Relaxed structures: Mg8Ga

In Mg8Ga, one Ga atom in 8 was replaced by Si, Cd or Sn. All runs used one cell of 72 atoms, in which the atoms and the lattice relaxed.

Mg8Ga (I4/mmm), relaxed in HSE06:
{"group": "I4/mmm", "cell": {"a": 9.442, "c": 4.42}, "sites": [["Ga", "2a", 0, 0, 0], ["Mg", "8h", 0.1616, 0.1616, 0.5], ["Mg", "8i", 0, 0.3278, 0]]}

Mg8Ga (I4/mmm), relaxed in HSE12:
{"group": "I4/mmm", "cell": {"a": 9.439, "c": 4.414}, "sites": [["Ga", "2a", 0, 0, 0], ["Mg", "8h", 0.1614, 0.1614, 0.5], ["Mg", "8i", 0, 0.3276, 0]]}

Si substituting for Ga in Mg8Ga (I4/mmm), 1 in 8, relaxed in r2SCAN:
{"group": "I4/mmm", "cell": {"a": 13.274, "c": 17.553}, "sites": [["Ga", "2b", 0, 0, 0.5], ["Ga", "4e", 0, 0, 0.249], ["Ga", "8g", 0, 0.5, 0.1248], ["Mg", "8h", 0.1634, 0.1634, 0], ["Mg", "8h", 0.1634, 0.1634, 0.5], ["Mg", "8i", 0, 0.3389, 0], ["Mg", "8j", 0, 0.3383, 0.5], ["Mg", "16m", 0.1642, 0.1642, 0.2496], ["Mg", "16n", 0, 0.1613, 0.1245], ["Mg", "16n", 0, 0.1615, 0.3745], ["Mg", "16n", 0, 0.3386, 0.25], ["Mg", "32o", 0.1639, 0.3361, 0.3752], ["Si", "2a", 0, 0, 0]]}

Si substituting for Ga in Mg8Ga (I4/mmm), 1 in 8, relaxed in PBEsol:
{"group": "I4/mmm", "cell": {"a": 13.254, "c": 17.565}, "sites": [["Ga", "2b", 0, 0, 0.5], ["Ga", "4e", 0, 0, 0.2492], ["Ga", "8g", 0, 0.5, 0.1248], ["Mg", "8h", 0.1631, 0.1631, 0], ["Mg", "8h", 0.1636, 0.1636, 0.5], ["Mg", "8i", 0, 0.3386, 0], ["Mg", "8j", 0, 0.3381, 0.5], ["Mg", "16m", 0.1642, 0.1642, 0.2496], ["Mg", "16n", 0, 0.1614, 0.1244], ["Mg", "16n", 0, 0.1618, 0.3747], ["Mg", "16n", 0, 0.3383, 0.25], ["Mg", "32o", 0.1638, 0.3361, 0.1248], ["Si", "2a", 0, 0, 0]]}

Si substituting for Ga in Mg8Ga (I4/mmm), 1 in 8, relaxed in HSE06:
{"group": "I4/mmm", "cell": {"a": 13.338, "c": 17.663}, "sites": [["Ga", "2b", 0, 0, 0.5], ["Ga", "4e", 0, 0, 0.249], ["Ga", "8g", 0, 0.5, 0.1248], ["Mg", "8h", 0.1629, 0.1629, 0], ["Mg", "8h", 0.1633, 0.1633, 0.5], ["Mg", "8i", 0, 0.3387, 0], ["Mg", "8j", 0, 0.3382, 0.5], ["Mg", "16m", 0.1642, 0.1642, 0.2496], ["Mg", "16n", 0, 0.1612, 0.1243], ["Mg", "16n", 0, 0.1617, 0.3746], ["Mg", "16n", 0, 0.3385, 0.25], ["Mg", "32o", 0.1637, 0.3362, 0.1248], ["Si", "2a", 0, 0, 0]]}

Cd substituting for Ga in Mg8Ga (I4/mmm), 1 in 8, relaxed in r2SCAN:
{"group": "I4/mmm", "cell": {"a": 13.332, "c": 17.522}, "sites": [["Cd", "2a", 0, 0, 0], ["Ga", "2b", 0, 0, 0.5], ["Ga", "4e", 0, 0, 0.2504], ["Ga", "8g", 0, 0.5, 0.1252], ["Mg", "8h", 0.164, 0.164, 0.5], ["Mg", "8h", 0.1657, 0.1657, 0], ["Mg", "8i", 0, 0.3385, 0], ["Mg", "8j", 0, 0.3387, 0.5], ["Mg", "16m", 0.1645, 0.1645, 0.2505], ["Mg", "16n", 0, 0.1617, 0.3751], ["Mg", "16n", 0, 0.1632, 0.1264], ["Mg", "16n", 0, 0.3387, 0.2501], ["Mg", "32o", 0.1638, 0.3358, 0.3749]]}

Cd substituting for Ga in Mg8Ga (I4/mmm), 1 in 8, relaxed in PBEsol:
{"group": "I4/mmm", "cell": {"a": 13.319, "c": 17.516}, "sites": [["Cd", "2a", 0, 0, 0], ["Ga", "2b", 0, 0, 0.5], ["Ga", "4e", 0, 0, 0.2503], ["Ga", "8g", 0, 0.5, 0.1251], ["Mg", "8h", 0.164, 0.164, 0.5], ["Mg", "8h", 0.1656, 0.1656, 0], ["Mg", "8i", 0, 0.3384, 0], ["Mg", "8j", 0, 0.3383, 0.5], ["Mg", "16m", 0.1645, 0.1645, 0.2505], ["Mg", "16n", 0, 0.162, 0.3751], ["Mg", "16n", 0, 0.1633, 0.1262], ["Mg", "16n", 0, 0.3385, 0.2502], ["Mg", "32o", 0.1639, 0.3358, 0.375]]}

Cd substituting for Ga in Mg8Ga (I4/mmm), 1 in 8, relaxed in HSE06:
{"group": "I4/mmm", "cell": {"a": 13.411, "c": 17.613}, "sites": [["Cd", "2a", 0, 0, 0], ["Ga", "2b", 0, 0, 0.5], ["Ga", "4e", 0, 0, 0.2502], ["Ga", "8g", 0, 0.5, 0.1253], ["Mg", "8h", 0.164, 0.164, 0.5], ["Mg", "8h", 0.1658, 0.1658, 0], ["Mg", "8i", 0, 0.3384, 0], ["Mg", "8j", 0, 0.3386, 0.5], ["Mg", "16m", 0.1644, 0.1644, 0.2506], ["Mg", "16n", 0, 0.1619, 0.3751], ["Mg", "16n", 0, 0.1635, 0.1263], ["Mg", "16n", 0, 0.3387, 0.2502], ["Mg", "32o", 0.1638, 0.3359, 0.3749]]}

Sn substituting for Ga in Mg8Ga (I4/mmm), 1 in 8, relaxed in r2SCAN:
{"group": "I4/mmm", "cell": {"a": 13.304, "c": 17.623}, "sites": [["Ga", "2b", 0, 0, 0.5], ["Ga", "4e", 0, 0, 0.2494], ["Ga", "8g", 0, 0.5, 0.1249], ["Mg", "8h", 0.1623, 0.1623, 0.5], ["Mg", "8h", 0.1672, 0.1672, 0], ["Mg", "8i", 0, 0.3388, 0], ["Mg", "8j", 0, 0.3381, 0.5], ["Mg", "16m", 0.1647, 0.1647, 0.2501], ["Mg", "16n", 0, 0.1613, 0.3741], ["Mg", "16n", 0, 0.1643, 0.1273], ["Mg", "16n", 0, 0.3391, 0.2502], ["Mg", "32o", 0.1631, 0.3358, 0.3751], ["Sn", "2a", 0, 0, 0]]}

Sn substituting for Ga in Mg8Ga (I4/mmm), 1 in 8, relaxed in PBEsol:
{"group": "I4/mmm", "cell": {"a": 13.286, "c": 17.632}, "sites": [["Ga", "2b", 0, 0, 0.5], ["Ga", "4e", 0, 0, 0.2495], ["Ga", "8g", 0, 0.5, 0.1249], ["Mg", "8h", 0.1624, 0.1624, 0.5], ["Mg", "8h", 0.1671, 0.1671, 0], ["Mg", "8i", 0, 0.3384, 0], ["Mg", "8j", 0, 0.3379, 0.5], ["Mg", "16m", 0.1647, 0.1647, 0.2501], ["Mg", "16n", 0, 0.1616, 0.3743], ["Mg", "16n", 0, 0.1646, 0.1272], ["Mg", "16n", 0, 0.3387, 0.2502], ["Mg", "32o", 0.1632, 0.3358, 0.3751], ["Sn", "2a", 0, 0, 0]]}

Sn substituting for Ga in Mg8Ga (I4/mmm), 1 in 8, relaxed in HSE06:
{"group": "I4/mmm", "cell": {"a": 13.371, "c": 17.729}, "sites": [["Ga", "2b", 0, 0, 0.5], ["Ga", "4e", 0, 0, 0.2494], ["Ga", "8g", 0, 0.5, 0.1248], ["Mg", "8h", 0.1622, 0.1622, 0.5], ["Mg", "8h", 0.1669, 0.1669, 0], ["Mg", "8i", 0, 0.3385, 0], ["Mg", "8j", 0, 0.338, 0.5], ["Mg", "16m", 0.1647, 0.1647, 0.2501], ["Mg", "16n", 0, 0.1615, 0.3743], ["Mg", "16n", 0, 0.1644, 0.1272], ["Mg", "16n", 0, 0.3389, 0.2502], ["Mg", "32o", 0.1631, 0.336, 0.3751], ["Sn", "2a", 0, 0, 0]]}

Sn substituting for Ga in Mg8Ga (I4/mmm), 1 in 8, relaxed in HSE12:
{"group": "I4/mmm", "cell": {"a": 13.364, "c": 17.712}, "sites": [["Ga", "2b", 0, 0, 0.5], ["Ga", "4e", 0, 0, 0.2494], ["Ga", "8g", 0, 0.5, 0.1248], ["Mg", "8h", 0.1621, 0.1621, 0.5], ["Mg", "8h", 0.1668, 0.1668, 0], ["Mg", "8i", 0, 0.3387, 0], ["Mg", "8j", 0, 0.3381, 0.5], ["Mg", "16m", 0.1646, 0.1646, 0.2501], ["Mg", "16n", 0, 0.1614, 0.3742], ["Mg", "16n", 0, 0.1643, 0.1272], ["Mg", "16n", 0, 0.3391, 0.2502], ["Mg", "32o", 0.163, 0.336, 0.3751], ["Sn", "2a", 0, 0, 0]]}
